Relaxed structures: LaScAl2

One point defect at a time was put into LaScAl2: Al vacancy; La-on-Al antisite; Sc-on-La antisite. The perfect cell has 64 atoms. Its lattice was held, and the atoms relaxed.

A neutral Al vacancy in LaScAl2 (Fm-3m), 64-atom cell, relaxed in r2SCAN:
{"group": "I-43m", "cell": {"a": 14.39}, "sites": [["Al", "6b", 0, 0, 0.5], ["Al", "8c", 0.2416, 0.2416, 0.7584], ["Al", "12d", 0, 0.25, 0.5], ["Al", "12e", 0, 0, 0.2504], ["Al", "24g", 0.0079, 0.2481, 0.7519], ["La", "8c", 0.114, 0.114, 0.886], ["La", "24g", 0.1251, 0.1251, 0.3716], ["Sc", "8c", 0.13, 0.13, 0.13], ["Sc", "24g", 0.1223, 0.3742, 0.3742]]}

A neutral Al vacancy in LaScAl2 (Fm-3m), 64-atom cell, relaxed in PBEsol:
{"group": "I-43m", "cell": {"a": 14.229}, "sites": [["Al", "6b", 0, 0, 0.5], ["Al", "8c", 0.2422, 0.2422, 0.7578], ["Al", "12d", 0, 0.25, 0.5], ["Al", "12e", 0, 0, 0.2513], ["Al", "24g", 0.007, 0.2481, 0.7519], ["La", "8c", 0.1146, 0.1146, 0.8854], ["La", "24g", 0.1253, 0.1253, 0.3721], ["Sc", "8c", 0.129, 0.129, 0.129], ["Sc", "24g", 0.1223, 0.3742, 0.3742]]}

A neutral Al vacancy in LaScAl2 (Fm-3m), 64-atom cell, relaxed in r2SCAN+SOC:
{"group": "I-43m", "cell": {"a": 14.39}, "sites": [["Al", "6b", 0, 0, 0.5], ["Al", "8c", 0.2414, 0.2414, 0.7586], ["Al", "12d", 0, 0.25, 0.5], ["Al", "12e", 0, 0, 0.2505], ["Al", "24g", 0.0081, 0.2481, 0.7519], ["La", "8c", 0.1138, 0.1138, 0.8862], ["La", "24g", 0.1251, 0.1251, 0.3715], ["Sc", "8c", 0.1303, 0.1303, 0.1303], ["Sc", "24g", 0.1222, 0.3742, 0.3742]]}

A neutral La-on-Al antisite in LaScAl2 (Fm-3m), 64-atom cell, relaxed in r2SCAN:
{"group": "I-43m", "cell": {"a": 14.39}, "sites": [["Al", "6b", 0, 0, 0.5], ["Al", "8c", 0.2455, 0.2455, 0.7545], ["Al", "12d", 0, 0.25, 0.5], ["Al", "12e", 0, 0, 0.2465], ["Al", "24g", 0.0039, 0.2513, 0.7487], ["La", "2a", 0, 0, 0], ["La", "8c", 0.1226, 0.1226, 0.8774], ["La", "24g", 0.1239, 0.1239, 0.3736], ["Sc", "8c", 0.1349, 0.1349, 0.1349], ["Sc", "24g", 0.1246, 0.3747, 0.3747]]}

A neutral La-on-Al antisite in LaScAl2 (Fm-3m), 64-atom cell, relaxed in PBEsol:
{"group": "I-43m", "cell": {"a": 14.229}, "sites": [["Al", "6b", 0, 0, 0.5], ["Al", "8c", 0.2453, 0.2453, 0.7547], ["Al", "12d", 0, 0.25, 0.5], ["Al", "12e", 0, 0, 0.2475], ["Al", "24g", 0.0037, 0.251, 0.749], ["La", "2a", 0, 0, 0], ["La", "8c", 0.122, 0.122, 0.878], ["La", "24g", 0.1241, 0.1241, 0.3738], ["Sc", "8c", 0.1347, 0.1347, 0.1347], ["Sc", "24g", 0.1245, 0.3746, 0.3746]]}

A neutral La-on-Al antisite in LaScAl2 (Fm-3m), 64-atom cell, relaxed in r2SCAN+SOC:
{"group": "I-43m", "cell": {"a": 14.39}, "sites": [["Al", "6b", 0, 0, 0.5], ["Al", "8c", 0.2456, 0.2456, 0.7544], ["Al", "12d", 0, 0.25, 0.5], ["Al", "12e", 0, 0, 0.2464], ["Al", "24g", 0.0038, 0.2514, 0.7486], ["La", "2a", 0, 0, 0], ["La", "8c", 0.1227, 0.1227, 0.8773], ["La", "24g", 0.1239, 0.1239, 0.3737], ["Sc", "8c", 0.1348, 0.1348, 0.1348], ["Sc", "24g", 0.1247, 0.3747, 0.3747]]}

A neutral Sc-on-La antisite in LaScAl2 (Fm-3m), 64-atom cell, relaxed in r2SCAN:
{"group": "Im-3m", "cell": {"a": 14.39}, "sites": [["Al", "16f", 0.1169, 0.1169, 0.1169], ["Al", "48k", 0.1244, 0.3746, 0.3746], ["La", "6b", 0, 0, 0.5], ["La", "24h", 0, 0.2488, 0.2488], ["Sc", "2a", 0, 0, 0], ["Sc", "8c", 0.25, 0.25, 0.25], ["Sc", "12d", 0, 0.25, 0.5], ["Sc", "12e", 0, 0, 0.251]]}

A neutral Sc-on-La antisite in LaScAl2 (Fm-3m), 64-atom cell, relaxed in PBEsol:
{"group": "Im-3m", "cell": {"a": 14.229}, "sites": [["Al", "16f", 0.1177, 0.1177, 0.1177], ["Al", "48k", 0.1246, 0.3747, 0.3747], ["La", "6b", 0, 0, 0.5], ["La", "24h", 0, 0.2491, 0.2491], ["Sc", "2a", 0, 0, 0], ["Sc", "8c", 0.25, 0.25, 0.25], ["Sc", "12d", 0, 0.25, 0.5], ["Sc", "12e", 0, 0, 0.2508]]}

A neutral Sc-on-La antisite in LaScAl2 (Fm-3m), 64-atom cell, relaxed in r2SCAN+SOC:
{"group": "Im-3m", "cell": {"a": 14.39}, "sites": [["Al", "16f", 0.1169, 0.1169, 0.1169], ["Al", "48k", 0.1244, 0.3746, 0.3746], ["La", "6b", 0, 0, 0.5], ["La", "24h", 0, 0.2488, 0.2488], ["Sc", "2a", 0, 0, 0], ["Sc", "8c", 0.25, 0.25, 0.25], ["Sc", "12d", 0, 0.25, 0.5], ["Sc", "12e", 0, 0, 0.251]]}
